Crystal record: Al3B2N4Sb (R3m)

This crystal was modelled from Ga3B2As4Sb (R3m; itself made from GaAs by substitution) by replacing Ga by Al, then replacing As by N.

Method
The DFT code relaxed the cell in r2SCAN, with the DFT code's soft PAW datasets, plane waves to 500 eV, Gaussian smearing of 0.1 eV. A copy was also relaxed with the hybrid HSE06, PBEsol and the machine-learned potential MACE-MPA-0.

Computing times, on virtual CPUs of a shared AMD EPYC server
Method | k-points | One run
r2SCAN | 11×11×11 | 2.5 min on 1 CPU
PBEsol | 11×11×11 | 75 s on 1 CPU
r2SCAN (second run) | 11×11×11 | 98 s on 1 CPU
HSE06 | 10×10×10 | 94 s on 12 CPUs
MACE-MPA-0 | n/a | under 1 s on 1 CPU
One run is the wall time to compute the 10-atom cell from scratch, at fixed geometry with those k-points, plus any analysis of its bands, orbitals and charges, which differs between methods.

An atom moved by 1.2 Å as the cell relaxed, so its bonds may not be those that it was built with. The cell's proportions changed by 23% as it relaxed. A machine-learned potential finds that this structure, once disturbed, distorts and gains at least 17 meV per atom. HSE06 tends to make a metal's bands too wide and its moments too large, so a GGA is often nearer to measurement. The density of states is a broadened average over interpolated bands, and can be 20% or more from the value at the Fermi level itself.

Structure
The crystal is trigonal (R3m). Its primitive cell in POSCAR format:
Al3B2N4Sb
1.0
1.4525 2.5157 0
-1.4525 2.5157 0
0 -1.6772 15.6098
B Al N Sb
2 3 4 1
Direct
0.0137 0.0137 0.0411
0.3909 0.3909 0.1728
0.6326 0.6326 0.8977
0.1639 0.1639 0.4918
0.7755 0.7755 0.3265
0.9811 0.9811 0.9433
0.1237 0.1237 0.3712
0.7352 0.7352 0.2056
0.3583 0.3583 0.0748
0.5751 0.5751 0.7252

Properties
Property | r2SCAN | HSE06 | PBEsol | MACE-MPA-0
Formation energy (eV/atom) | −0.713 | −0.657 | −0.690 | −0.586
Volume per atom (Å³) | 11.41 | 11.13 | 11.00 | 11.20
Density of states at E_F (states/eV per atom) | 0.08 | 0.06 | 0.09 | n/a
Highest phonon at Γ (cm⁻¹) | 1132 | n/a | n/a | 1064

It has no band gap in r2SCAN. It has none in HSE06 either.

Stability
At 0 K, r2SCAN finds no imaginary vibration at the zone centre, though MACE-MPA-0 finds it unstable against strain.